Relaxed structures: AlGaB4N6

In AlGaB4N6, one B atom in 8 (site 1 of 4) was replaced by Si, Zn or Ge. All runs used one cell of 24 atoms, in which the atoms and the lattice relaxed.

AlGaB4N6 (Pm), relaxed in r2SCAN (VASP):
{"group": "Pm", "cell": {"a": 4.781, "b": 2.765, "c": 6.831, "beta": 90.08}, "sites": [["Al", "1b", 0.1666, 0.5, 0.3358], ["B", "1a", 0.0009, 0, 0.9793], ["B", "1a", 0.3322, 0, 0.6745], ["B", "1b", 0.4995, 0.5, 0.9771], ["B", "1b", 0.8337, 0.5, 0.6763], ["Ga", "1a", 0.6663, 0, 0.3309], ["N", "1a", 0.0011, 0, 0.755], ["N", "1a", 0.326, 0, 0.4524], ["N", "1a", 0.6673, 0, 0.0505], ["N", "1b", 0.1671, 0.5, 0.0588], ["N", "1b", 0.4989, 0.5, 0.7529], ["N", "1b", 0.8404, 0.5, 0.4565]]}

AlGaB4N6 (Pm), relaxed in PBEsol (Quantum ESPRESSO):
{"group": "Pm", "cell": {"a": 4.764, "b": 2.756, "c": 6.84, "beta": 90.08}, "sites": [["Al", "1b", 0.1667, 0.5, 0.3347], ["B", "1a", 0.0009, 0, 0.9791], ["B", "1a", 0.3323, 0, 0.6755], ["B", "1b", 0.4995, 0.5, 0.9773], ["B", "1b", 0.8334, 0.5, 0.6772], ["Ga", "1a", 0.6665, 0, 0.3303], ["N", "1a", 0.0008, 0, 0.7547], ["N", "1a", 0.3266, 0, 0.454], ["N", "1a", 0.6672, 0, 0.0497], ["N", "1b", 0.167, 0.5, 0.0568], ["N", "1b", 0.4991, 0.5, 0.753], ["N", "1b", 0.8399, 0.5, 0.4577]]}

Si substituting for B (site 1 of 4) in AlGaB4N6 (Pm), 1 in 8, spin-polarized, relaxed in r2SCAN (VASP):
24
Lattice="2.8029 0.0041 -4.8494 2.8029 -0.0041 4.8494 -2.8029 -6.9143 0.0059" pbc="T T T"
N 1.414 -3.174 -4.061
N 2.803 -0.359 -3.24
B 1.436 -6.726 -2.398
N 1.398 -5.193 -2.415
B 0 -4.613 -1.612
N 2.803 -3.152 -1.598
N 0 -3.094 -1.575
N 1.287 -0.395 -0.881
N 4.319 -0.395 -0.881
Al 1.438 -2.334 -0.783
Al 4.168 -2.334 -0.783
B 2.803 -6.746 -0.038
N 0 -5.179 -0.005
N 2.803 -5.214 0.002
Si 2.803 -0.034 -0.013
B -1.404 -4.662 0.822
B 1.404 -4.662 0.822
N 1.389 -3.179 0.789
Ga 0 -2.31 1.62
Ga 2.803 -2.304 1.586
N 2.803 -0.331 1.747
N 1.405 -5.197 2.434
B 1.367 -6.73 2.452
B 0 -4.652 3.23

Si substituting for B (site 1 of 4) in AlGaB4N6 (Pm), 1 in 8, spin-polarized, relaxed in PBEsol (Quantum ESPRESSO):
24
Lattice="2.7966 0.0012 -4.8356 2.7966 -0.0012 4.8356 -2.7966 -6.9215 0.0017" pbc="T T T"
N 1.412 -3.183 -4.049
Ga 2.797 -2.302 -3.223
N 2.797 -0.352 -3.226
B 1.433 -6.737 -2.392
N 1.394 -5.201 -2.412
B 0 -4.63 -1.617
N 2.797 -3.163 -1.598
N 0 -3.114 -1.583
N 1.277 -0.391 -0.877
N 4.317 -0.391 -0.877
Al 1.427 -2.336 -0.789
Al 4.166 -2.336 -0.789
B 2.797 -6.753 -0.04
N 0 -5.174 -0.008
N 2.797 -5.216 0.001
Si 2.797 -0.021 -0.012
B -1.403 -4.67 0.82
B 1.403 -4.67 0.82
N 1.385 -3.184 0.787
Ga 2.797 -2.299 1.575
N 2.797 -0.33 1.752
B 1.364 -6.738 2.443
N 1.403 -5.202 2.424
B 0 -4.663 3.218

Zn substituting for B (site 1 of 4) in AlGaB4N6 (Pm), 1 in 8, spin-polarized, relaxed in r2SCAN (VASP):
24
Lattice="2.8323 -0.0268 -4.8971 2.8323 0.0268 4.8971 -2.8323 -6.8994 -0.0382" pbc="T T T"
N 1.402 -3.122 -4.123
Ga 2.832 -2.289 -3.281
N 2.832 -0.38 -3.28
N 1.419 -5.207 -2.457
B 1.479 -6.766 -2.445
B 0 -4.656 -1.669
N 0 -3.163 -1.635
N 2.832 -3.118 -1.62
Al 1.398 -2.357 -0.857
N 1.234 -0.491 -0.933
N 4.43 -0.491 -0.933
Zn 0 -6.881 -0.077
B 2.832 -6.782 -0.105
N 2.832 -5.207 -0.05
N 0 -4.989 0.02
B -1.406 -4.616 0.806
B 1.406 -4.616 0.806
N 1.43 -3.095 0.774
Ga 2.832 -2.265 1.632
N 2.832 -0.358 1.835
N 1.414 -5.18 2.44
B 1.354 -6.739 2.452
B 0 -4.621 3.265
Al 1.435 -2.331 4.04

Zn substituting for B (site 1 of 4) in AlGaB4N6 (Pm), 1 in 8, spin-polarized, relaxed in PBEsol (Quantum ESPRESSO):
24
Lattice="2.8188 -0.0245 -4.8776 2.8188 0.0245 4.8776 -2.8188 -6.9111 -0.0347" pbc="T T T"
N 1.393 -3.133 -4.1
Ga 2.819 -2.285 -3.267
N 2.819 -0.37 -3.261
B 1.467 -6.775 -2.437
N 1.417 -5.217 -2.448
B 0 -4.671 -1.65
N 0 -3.179 -1.627
N 2.819 -3.136 -1.617
Al 1.392 -2.35 -0.85
N 1.224 -0.48 -0.927
N 4.413 -0.48 -0.927
Zn 0 -6.889 -0.066
B 2.819 -6.785 -0.094
N 2.819 -5.212 -0.045
N 0 -5.002 0.009
B -1.397 -4.63 0.797
B 1.397 -4.63 0.797
N 1.425 -3.109 0.778
Ga 2.819 -2.261 1.632
N 2.819 -0.364 1.833
B 1.352 -6.751 2.441
N 1.402 -5.192 2.429
B 0 -4.64 3.244
Al 1.427 -2.326 4.027

Ge substituting for B (site 1 of 4) in AlGaB4N6 (Pm), 1 in 8, spin-polarized, relaxed in r2SCAN (VASP):
24
Lattice="2.8295 0.0045 -4.8939 2.8295 -0.0045 4.8939 -2.8295 -6.9319 0.0062" pbc="T T T"
N 1.423 -3.164 -4.093
Ga 2.829 -2.305 -3.258
N 2.829 -0.363 -3.272
B 1.472 -6.747 -2.41
N 1.418 -5.207 -2.435
B 0 -4.622 -1.621
N 2.829 -3.15 -1.613
N 0 -3.114 -1.59
N 1.238 -0.417 -0.926
N 4.421 -0.417 -0.926
Al 1.441 -2.353 -0.797
Al 4.218 -2.353 -0.797
B 2.829 -6.766 -0.062
N 2.829 -5.224 -0.004
N 0 -5.13 -0.001
Ge 2.829 -0.062 -0.016
B -1.412 -4.658 0.829
B 1.412 -4.658 0.829
N 1.406 -3.169 0.8
Ga 2.829 -2.32 1.62
N 2.829 -0.353 1.826
B 1.358 -6.751 2.484
N 1.412 -5.211 2.459
B 0 -4.659 3.26

Ge substituting for B (site 1 of 4) in AlGaB4N6 (Pm), 1 in 8, spin-polarized, relaxed in PBEsol (Quantum ESPRESSO):
24
Lattice="2.825 0.0045 -4.8832 2.825 -0.0045 4.8832 -2.825 -6.9293 0.0062" pbc="T T T"
N 1.421 -3.163 -4.082
Ga 2.825 -2.295 -3.251
N 2.825 -0.353 -3.262
B 1.469 -6.746 -2.403
N 1.415 -5.204 -2.431
B 0 -4.634 -1.623
N 2.825 -3.152 -1.611
N 0 -3.13 -1.593
N 1.225 -0.41 -0.926
N 4.425 -0.41 -0.926
Al 1.431 -2.349 -0.8
Al 4.219 -2.349 -0.8
B 2.825 -6.761 -0.062
N 2.825 -5.217 -0.002
N 0 -5.125 -0.001
Ge 2.825 -0.061 -0.016
B -1.413 -4.661 0.829
B 1.413 -4.661 0.829
N 1.404 -3.167 0.802
Ga 2.825 -2.316 1.619
N 2.825 -0.354 1.833
B 1.356 -6.75 2.48
N 1.41 -5.209 2.452
B 0 -4.664 3.253
